Relaxed structures: IrMn

A uniaxial stress strained IrMn along [110]. Positive strain is tensile. The atoms and the rest of the lattice relaxed, so that the only stress is the imposed one.

IrMn (P4/mmm), spin-polarized, relaxed in LDA (VASP):
{"group": "P4/mmm", "cell": {"a": 2.607, "c": 3.586}, "sites": [["Ir", "1a", 0, 0, 0], ["Mn", "1d", 0.5, 0.5, 0.5]]}

IrMn (P4/mmm), -3% uniaxial strain along [110], spin-polarized, relaxed in LDA (VASP):
{"group": "Cmmm", "cell": {"a": 3.576, "b": 3.73, "c": 3.616}, "sites": [["Ir", "2a", 0, 0, 0], ["Mn", "2c", 0, 0.5, 0.5]]}

IrMn (P4/mmm), -1.5% uniaxial strain along [110], spin-polarized, relaxed in LDA (VASP):
{"group": "Cmmm", "cell": {"a": 3.631, "b": 3.708, "c": 3.6}, "sites": [["Ir", "2a", 0, 0, 0], ["Mn", "2c", 0, 0.5, 0.5]]}

IrMn (P4/mmm), +1.5% uniaxial strain along [110], spin-polarized, relaxed in LDA (VASP):
{"group": "Cmmm", "cell": {"a": 3.667, "b": 3.742, "c": 3.572}, "sites": [["Ir", "2a", 0, 0, 0], ["Mn", "2c", 0, 0.5, 0.5]]}

IrMn (P4/mmm), +3% uniaxial strain along [110], spin-polarized, relaxed in LDA (VASP):
{"group": "Cmmm", "cell": {"a": 3.649, "b": 3.797, "c": 3.561}, "sites": [["Ir", "2a", 0, 0, 0], ["Mn", "2c", 0, 0.5, 0.5]]}

IrMn (P4/mmm), +3% uniaxial strain along [110], other dimensions held, spin-polarized, relaxed in LDA (VASP):
{"group": "Cmmm", "cell": {"a": 3.687, "b": 3.797, "c": 3.586}, "sites": [["Ir", "2a", 0, 0, 0], ["Mn", "2c", 0, 0.5, 0.5]]}
